Cubic V4Mn7NiGa4 from first principles

This crystal was built from VMn2Ga (Fm-3m) by replacing 12.5% of the Mn by Ni in an ordered pattern.

How was it computed?
The geometry is from r2SCAN (VASP, 500 eV cutoff) under symmetry constraints. Values from the machine-learned potential SevenNet-0 follow a separate relaxation.

Computing times, on virtual CPUs of a shared Intel Xeon server
Method | k-points | One run
r2SCAN (VASP) | 6×6×6 | 13 min on 16 CPUs
SevenNet-0 | n/a | under 1 s on 1 CPU
One run is the wall time to compute the 16-atom cell from scratch, at fixed geometry with those k-points, plus any analysis of its bands, orbitals and charges, which differs between methods.

r2SCAN tends to overstate a metal's moments. The formation energy's elemental references include antiferromagnetic fcc Mn. The spins were started parallel, and another order may lie lower.

Where are the atoms?
The crystal is cubic (P-43m). Its primitive cell in extended XYZ format, in Å:
16
Lattice="0 0 -6.0024 0 -6.0024 0 -6.0024 0 0" pbc="T T T"
V -0.006 -0.006 -0.006
V -2.995 -2.995 -0.006
V -2.995 -0.006 -2.995
V -0.006 -2.995 -2.995
Ni -4.502 -4.502 -4.502
Mn -1.501 -1.501 -4.502
Mn -1.501 -4.502 -1.501
Mn -4.502 -1.501 -1.501
Mn -1.501 -1.501 -1.501
Mn -4.502 -4.502 -1.501
Mn -4.502 -1.501 -4.502
Mn -1.501 -4.502 -4.502
Ga -3.031 -3.031 -3.031
Ga -5.972 -5.972 -3.031
Ga -5.972 -3.031 -5.972
Ga -3.031 -5.972 -5.972

What does the calculation predict?
Property | Method and value
Formation energy (eV/atom) | SevenNet-0 gives −0.260
Volume per atom (Å³) | SevenNet-0 gives 12.23
Bulk modulus (GPa) | SevenNet-0 gives 164

What is known of its stability?
At 0 K, SevenNet-0 finds no imaginary vibration at the zone centre. Its r2SCAN energy of mixing from VMn2Ga and VNi2Ga in the Fm-3m structure is +21 meV/atom.